Cd3Hg2Zn3S8 (P3m1)

The starting structure is that of ZnS (P6_3mc), with 3/8 of the Zn replaced by Cd and 1/4 of the Zn replaced by Hg in one ordered arrangement.

r2SCAN: meta-GGA DFT (VASP), gave the structure
HSE06: hybrid DFT (VASP), at the r2SCAN geometry
PBEsol: plane-wave DFT (VASP), relaxed for itself

Computing times, on virtual CPUs of a shared Intel Xeon server
Method | k-points | One run
r2SCAN (VASP) | 8×8×1 | not given
r2SCAN (GPAW) | 8×8×1 | 26 min on 8 CPUs
PBEsol (VASP) | 8×8×1 | not given
TASK (GPAW) | 8×8×1 | 6.8 min on 6 CPUs
GLLB-SC (GPAW) | 8×8×1 | 3.8 min on 2 CPUs
r2SCANh (VASP) | 4×4×1 | not given
HSE06 (VASP) | 4×4×1 | not given
One run is the wall time to compute the 16-atom cell from scratch, at fixed geometry with those k-points, plus any analysis of its bands, orbitals and charges, which differs between methods.

Spin-orbit coupling is left out of the properties listed below, though the crystal holds Hg. The formation energy's elemental references include the S8 molecule.

The crystal is trigonal (P3m1). Its primitive cell in POSCAR format:
Cd3Hg2Zn3S8
1.0
0 3.4793 2.0088
0 -3.4793 2.0088
26.6914 0 0
S Zn Cd Hg
8 3 3 2
Direct
0 0 0.4745
0.6667 0.3333 0.2097
0.3333 0.6667 0.3407
0.3333 0.6667 0.0972
0 0 0.963
0.6667 0.3333 0.7196
0.3333 0.6667 0.8321
0.3333 0.6667 0.606
0.6667 0.3333 0.1225
0.6667 0.3333 0.6322
0.3333 0.6667 0.7452
0.3333 0.6667 0.2461
0 0 0.8683
0.3333 0.6667 0.5109
0 0 0.3798
0.3333 0.6667 0.0022

Property | r2SCAN | HSE06 | PBEsol
Band gap (eV) | 0.98 | 1.61 | 0.55
Formation energy (eV/atom) | −0.679 | n/a | −0.548
Volume per atom (Å³) | 23.32 | n/a | 22.81
Harmonic-mean electron mass (m_e) | 0.135 | n/a | 0.089
Harmonic-mean hole mass (m_e) | 0.40 | n/a | 0.27

In r2SCAN the gap is direct; the valence edge is mainly S p; the conduction edge is mainly S s and Hg s.

At 0 K, the machine-learned potential PET-MAD-S 1.6+D3(BJ) finds no imaginary vibration in a supercell of 64 atoms.